Fe5Rh4Ir (P4/m)

This crystal was built from Fe5Rh4Co (P4/m; itself made from FeRh by substitution) by replacing Co by Ir.

How was it computed?
The geometry is from PBE (Quantum ESPRESSO, 45 Ry cutoff) under symmetry constraints. Single-point runs followed with SCAN (VASP). Values from the machine-learned potential MACE-MPA-0 follow a separate relaxation.

Computing times, on virtual CPUs of a shared server
Method | k-points | One run
PBE (Quantum ESPRESSO) | 5×5×11 | 3.8 min on 16 CPUs
SCAN (VASP) | 5×5×11 | not given
MACE-MPA-0 | n/a | under 1 s on 1 CPU
One run is the wall time to compute the 10-atom cell from scratch, at fixed geometry with those k-points, plus any analysis of its bands, orbitals and charges, which differs between methods.

The density of states is a broadened average over interpolated bands, and can be 20% or more from the value at the Fermi level itself. The spins were started parallel, and another order may lie lower.

Where are the atoms?
The crystal is tetragonal, P4/m (No. 83), with a = 6.730 Å, c = 3.013 Å. Its sites are Fe 4j (0.200, 0.400, 0), 1a (0, 0, 0); Ir 1d (1/2, 1/2, 1/2); Rh 4k (0.299, 0.099, 1/2).

What does the calculation predict?
Property | PBE | MACE-MPA-0 | SCAN
Formation energy (eV/atom) | −0.046 | −0.023 | n/a
Spin moment per atom (μB) | 2.13 | n/a | 2.20
Volume per atom (Å³) | 13.64 | 13.72 | n/a
Bulk modulus (GPa) | n/a | 201 | n/a
Density of states at E_F (states/eV per atom) | 0.97 | n/a | 0.81

It has no band gap in PBE, and the states at the Fermi level are mainly Fe d.

What is known of its stability?
At 0 K, MACE-MPA-0 finds no imaginary vibration in a supercell of 20 atoms.